Trigonal NaFeF6 from first principles

This crystal was built from KOsF6 (R-3) by replacing Os by Fe, then replacing K by Na.

Method
Structure relaxed by PBEsol in the program VASP. Also run on that structure: the hybrid HSE06 (VASP). Relaxed separately: the machine-learned potential PET-OMat-S and r2SCAN (VASP).

Computing times, on virtual CPUs of a shared Intel Xeon server
Method | k-points | One run
PBEsol (VASP) | 5×5×5 | 2.3 min on 1 CPU
r2SCAN (VASP) | 5×5×5 | 3.7 min on 2 CPUs
MS1 (VASP) | 5×5×5 | 2.2 min on 4 CPUs
RS-DDH (VASP) | 3×3×3 | 5.1 min on 6 CPUs
HSE06 (VASP) | 3×3×3 | 5.1 min on 6 CPUs
PET-OMat-S | n/a | 1 s on 1 CPU
One run is the wall time to compute the 8-atom cell from scratch, at fixed geometry with those k-points, plus any analysis of its bands, orbitals and charges, which differs between methods. One run of RS-DDH (VASP) leaves out the run for its permittivity. Semilocal runs correct the energies, forces and stresses of HSE06 (VASP) for a coarse k-mesh, and a single run's time leaves them out.

A machine-learned potential finds that this structure, once disturbed, distorts and gains at least 34 meV per atom. The HSE06 k-mesh is coarse, which can put its gap about 0.05 eV off. Bulk NaFeF6 was computed with parallel spins. At its relaxed geometry under PBEsol, one antiparallel start ends within 15 meV per magnetic atom, so the true order is left open.

Structure
{"space_group": "R-3 (No. 148, hexagonal axes)", "abc_angstrom": [7.176, 7.176, 6.573], "angles": [90, 90, 120], "sites": [["F", "18f", 0.2494, 0.4405, 0.0084], ["Na", "3a", 0, 0, 0], ["Fe", "3b", 0, 0, 0.5]]}

Properties
Property | PBEsol | HSE06 | PET-OMat-S | r2SCAN
Band gap (eV) | 1.37 | 3.26 | n/a | 1.94
Formation energy (eV/atom) | −2.053 | n/a | n/a | −2.248
Spin moment per atom (μB) | 0.37 | 0.38 | n/a | 0.37
Volume per atom (Å³) | 12.21 | n/a | 13.29 | 11.71
Harmonic-mean hole mass (m_e) | n/a | 4.23 | n/a | n/a
Highest TO phonon at Γ (cm⁻¹) | 671 | n/a | 613 | n/a

In PBEsol the valence edge is mainly F p; the conduction edge is mainly Fe d and F p. The hybrid RS-DDH in the program VASP disagrees on the band gap, giving 4.54 eV. PBEsol+DMFT in the program w2dynamics has no result, as its self-consistent loop didn't settle.

Stability
At 0 K, PBEsol finds it unstable against strain.